Computed properties of La3Pd4Cd4 (Immm)

This crystal was modelled from La3Pd4Zn4 (Immm) by replacing Zn by Cd.

Method
Our DFT code relaxed the cell in r2SCAN, with our DFT code's soft PAW datasets, plane waves to 500 eV, Gaussian smearing of 0.1 eV. A copy was also relaxed with the hybrid HSE06 (our DFT code) and PBEsol (our DFT code).

Computing times, on virtual CPUs of a shared AMD EPYC server
Method | k-points | One run
r2SCAN (our DFT code) | 7×7×7 | 66 s on 2 CPUs
PBEsol (our DFT code) | 7×7×7 | 90 s on 1 CPU
r2SCAN+D3(BJ)-ATM+SOC (our DFT code) | 7×7×7 | 73 s on 6 CPUs
HSE06 (our DFT code) | 7×7×7 | 55 s on 16 CPUs
One run is the wall time to compute the 11-atom cell from scratch, at fixed geometry with those k-points, plus any analysis of its bands, orbitals and charges, which differs between methods.

HSE06 tends to make a metal's bands too wide and its moments too large, so a GGA is often nearer to measurement. The density of states is a broadened average over interpolated bands, and can be 20% or more from the value at the Fermi level itself.

Structure
The crystal is orthorhombic (Immm). Its primitive cell in fractional coordinates:
a, b, c = 4.208, 8.044, 8.775 Å; α, β, γ = 117.28°, 103.87°, 90°
Cd 0.6723 0.9802 0.3447
Cd 0.3277 0.0198 0.6553
Cd 0.6723 0.3645 0.3447
Cd 0.3277 0.6355 0.6553
Pd 0.5 0.6899 0
Pd 0.5 0.3101 0
Pd 0.7718 0.7718 0.5436
Pd 0.2282 0.2282 0.4564
La 0 0 0
La 0.1216 0.6216 0.2433
La 0.8784 0.3784 0.7567

Properties
Formation energy (eV/atom): r2SCAN gives −0.675, HSE06 gives −0.753, PBEsol gives −0.610
Volume per atom (Å³): r2SCAN gives 23.11, HSE06 gives 23.37, PBEsol gives 22.32
Bulk modulus (GPa): r2SCAN gives 80, PBEsol gives 86
Density of states within 0.4 eV of E_F (states/eV per atom): r2SCAN gives 0.56, HSE06 gives 0.48, PBEsol gives 0.58
Shear modulus (GPa): r2SCAN gives 18, PBEsol gives 20
Debye temperature from elasticity (K): r2SCAN gives 174, PBEsol gives 183

It has no band gap in r2SCAN. It has none in HSE06 either. OFR2 in the program VASP has no result, as it failed a test of convergence.

Stability
At 0 K, PBEsol finds no imaginary vibration at the zone centre.